Trigonal GaNbCGe from first principles

GaNbCGe was built from GaVCGe (P3m1; itself made from SiC by substitution) by replacing V by Nb.

Method
GPAW relaxed the cell in PBE, with GPAW's PBE PAW data sets, plane waves to 500 eV, Gaussian smearing of 0.1 eV. A copy was also relaxed with the machine-learned potential MACE-MPA-0.

Computing times, on virtual CPUs of a shared server
Method | k-points | One run
PBE (GPAW) | 12×12×3 | 66 s on 4 CPUs
MACE-MPA-0 | n/a | under 1 s on 1 CPU
One run is the wall time to compute the 8-atom cell from scratch, at fixed geometry with those k-points, plus any analysis of its bands, orbitals and charges, which differs between methods.

A machine-learned potential finds that this structure, once disturbed, distorts and gains at least 16 meV per atom. The density of states is a broadened average over interpolated bands, and can be 20% or more from the value at the Fermi level itself. The formation energy's elemental references include diamond-cubic C.

Properties
Method | Formation energy (eV/atom) | Volume per atom (Å³) | Bulk modulus (GPa) | Density of states at E_F (states/eV per atom)
PBE | 0.253 | 17.50 | n/a | 0.47
MACE-MPA-0 | 0.219 | 17.00 | 69 | n/a

It has no band gap in PBE, and the states at the Fermi level are mainly Nb d.

Stability
At 0 K, MACE-MPA-0 finds it unstable, with imaginary vibration in a supercell of 32 atoms (down to 62i cm⁻¹). In PBE it is unstable against its elements.

Structure
data_GaNbCGe
_symmetry_space_group_name_H-M 'P3m1'
_symmetry_Int_Tables_number 156
_cell_length_a 3.351
_cell_length_b 3.351
_cell_length_c 14.398
_cell_angle_alpha 90
_cell_angle_beta 90
_cell_angle_gamma 120
loop_
_atom_site_label
_atom_site_fract_x
_atom_site_fract_y
_atom_site_fract_z
C1 0 0 0.72
C2 0.3333 0.6667 0.5297
Nb1 0 0 0.8613
Nb2 0.3333 0.6667 0.673
Ga1 0.6667 0.3333 0.4956
Ga2 0.3333 0.6667 0.1731
Ge1 0.6667 0.3333 0.2987
Ge2 0.3333 0.6667 0.0006